Relaxed structures: Hf4SSe6Te

A uniaxial stress strained Hf4SSe6Te along [1-100]. Positive strain is tensile. Indices refer to the conventional cell of the ordered crystal (P3m1). The atoms and the rest of the lattice relaxed, so that the only stress is the imposed one.

Hf4SSe6Te (P3m1), -3% uniaxial strain along [1-100], relaxed in PBE+D3(BJ) (VASP):
{"group": "Cm", "cell": {"a": 6.232, "b": 3.736, "c": 24.619, "beta": 90.82}, "sites": [["Hf", "2a", 0.4992, 0.5, 0.7426], ["Hf", "2a", 0.4994, 0.5, 0.9898], ["Hf", "2a", 0.4999, 0.5, 0.5037], ["Hf", "2a", 0.4999, 0.5, 0.2558], ["S", "2a", 0.3337, 0, 0.6859], ["Se", "2a", 0.1663, 0.5, 0.3208], ["Se", "2a", 0.1665, 0.5, 0.5689], ["Se", "2a", 0.1676, 0.5, 0.8089], ["Se", "2a", 0.3327, 0, 0.1903], ["Se", "2a", 0.3329, 0, 0.4384], ["Se", "2a", 0.3342, 0, 0.9263], ["Te", "2a", 0.1679, 0.5, 0.0686]]}

Hf4SSe6Te (P3m1), -1.5% uniaxial strain along [1-100], relaxed in PBE+D3(BJ) (VASP):
{"group": "Cm", "cell": {"a": 6.328, "b": 3.721, "c": 24.572, "beta": 90.35}, "sites": [["Hf", "2a", 0, 0, 0.5037], ["Hf", "2a", 0.4996, 0.5, 0.7426], ["Hf", "2a", 0.4998, 0.5, 0.9898], ["Hf", "2a", 0.4999, 0.5, 0.2557], ["S", "2a", 0.3336, 0, 0.6862], ["Se", "2a", 0.1663, 0.5, 0.3206], ["Se", "2a", 0.1665, 0.5, 0.5686], ["Se", "2a", 0.1669, 0.5, 0.8086], ["Se", "2a", 0.3332, 0, 0.1905], ["Se", "2a", 0.3333, 0, 0.4387], ["Se", "2a", 0.3339, 0, 0.9265], ["Te", "2a", 0.167, 0.5, 0.0684]]}

Hf4SSe6Te (P3m1), +1.5% uniaxial strain along [1-100], relaxed in PBE+D3(BJ) (VASP):
{"group": "Cm", "cell": {"a": 6.521, "b": 3.7, "c": 24.455, "beta": 90.28}, "sites": [["Hf", "2a", 0, 0, 0.9899], ["Hf", "2a", 0.4996, 0.5, 0.7425], ["Hf", "2a", 0.5, 0.5, 0.2556], ["Hf", "2a", 0.5, 0.5, 0.5037], ["S", "2a", 0.1669, 0.5, 0.6868], ["Se", "2a", 0.1667, 0.5, 0.1909], ["Se", "2a", 0.1668, 0.5, 0.4392], ["Se", "2a", 0.1674, 0.5, 0.9272], ["Se", "2a", 0.3329, 0, 0.32], ["Se", "2a", 0.3331, 0, 0.5681], ["Se", "2a", 0.3333, 0, 0.8082], ["Te", "2a", 0.3333, 0, 0.0678]]}

Hf4SSe6Te (P3m1), +3% uniaxial strain along [1-100], relaxed in PBE+D3(BJ) (VASP):
{"group": "Cm", "cell": {"a": 6.617, "b": 3.692, "c": 24.37, "beta": 90.53}, "sites": [["Hf", "2a", 0.0001, 0, 0.5037], ["Hf", "2a", 0.4993, 0.5, 0.7425], ["Hf", "2a", 0.4998, 0.5, 0.9899], ["Hf", "2a", 0.5, 0.5, 0.2555], ["S", "2a", 0.1672, 0.5, 0.6872], ["Se", "2a", 0.1668, 0.5, 0.191], ["Se", "2a", 0.167, 0.5, 0.4394], ["Se", "2a", 0.1679, 0.5, 0.9275], ["Se", "2a", 0.3326, 0, 0.3197], ["Se", "2a", 0.3329, 0, 0.568], ["Se", "2a", 0.3335, 0, 0.808], ["Te", "2a", 0.333, 0, 0.0676]]}

Hf4SSe6Te (P3m1), +3% uniaxial strain along [1-100], other dimensions held, relaxed in PBE+D3(BJ) (VASP):
{"group": "Cm", "cell": {"a": 6.617, "b": 3.709, "c": 24.516, "beta": 90.0}, "sites": [["Hf", "2a", 0.0002, 0, 0.7427], ["Hf", "2a", 0.0004, 0, 0.9899], ["Hf", "2a", 0.4993, 0.5, 0.2554], ["Hf", "2a", 0.4995, 0.5, 0.5036], ["S", "2a", 0.1695, 0.5, 0.6877], ["Se", "2a", 0.1679, 0.5, 0.1914], ["Se", "2a", 0.1682, 0.5, 0.4398], ["Se", "2a", 0.1701, 0.5, 0.9281], ["Se", "2a", 0.3302, 0, 0.3191], ["Se", "2a", 0.3306, 0, 0.5674], ["Se", "2a", 0.3325, 0, 0.8076], ["Te", "2a", 0.3316, 0, 0.0671]]}
